Monoclinic C16H10ZnN4S4 from first principles

This crystal was derived from C16H10HgN4S4 (C2) by replacing Hg by Zn.

We optimised the atoms and lattice with plane-wave rVV10 in our DFT code, keeping the symmetry. We then ran the hybrid HSE06+D3(BJ) (VASP) on the result.

Computing times, on virtual CPUs of a shared AMD EPYC server
Method | k-points | One run
rVV10 (our DFT code) | 4×3×4 | 94 s on 1 CPU
r2SCAN+D3(BJ) (VASP) | 4×3×4 | not given
CAM-B3LYP (VASP) | 2×2×2 | not given
HSE06+D3(BJ) (VASP) | 2×2×2 | not given
One run is the wall time to compute the 35-atom cell from scratch, at fixed geometry with those k-points, plus any analysis of its bands, orbitals and charges, which differs between methods.

An atom moved by 0.9 Å as the cell relaxed, so its bonds may not be those that it was built with. The formation energy's elemental references include diamond-cubic C and the S8 molecule.

Monoclinic, C2 (No. 5), with a = 22.832 Å, b = 4.864 Å, c = 7.951 Å, β = 108.7°
H 4c (0.0947, 0.472, 0.249), 4c (0.1395, 0.176, 0.514), 4c (0.2841, 0.315, 0.488), 4c (0.2501, 0.755, 0.246), 4c (0.2955, 0.545, 0.021)
C 4c (0.4464, 0.252, 0.238), 4c (0.3812, 0.943, 0.065), 4c (0.1456, 0.274, 0.095), 4c (0.1279, 0.312, 0.247), 4c (0.1533, 0.147, 0.396), 4c (0.3035, 0.444, 0.604), 4c (0.2154, 0.909, 0.246), 4c (0.1902, 0.072, 0.096)
N 4c (0.4299, 0.120, 0.081), 4c (0.1405, 0.430, 0.799)
S 4c (0.0069, 0.985, 0.284), 4c (0.4002, 0.145, 0.361)
Zn 2a (0, 0.825, 0)

Property | Method and value
Band gap (eV) | rVV10 gives 2.55, HSE06+D3(BJ) gives 3.55
Formation energy (eV/atom) | rVV10 gives −0.046
Volume per atom (Å³) | rVV10 gives 11.95
Harmonic-mean hole mass (m_e) | rVV10 gives 4.16

In rVV10 the gap is indirect; the valence edge is mainly S p and C p; the conduction edge is mainly C p and N p. CAM-B3LYP typically makes a semiconductor's gap 2.5 eV too wide. The hybrid CAM-B3LYP in the program VASP disagrees on the band gap, giving 7.04 eV.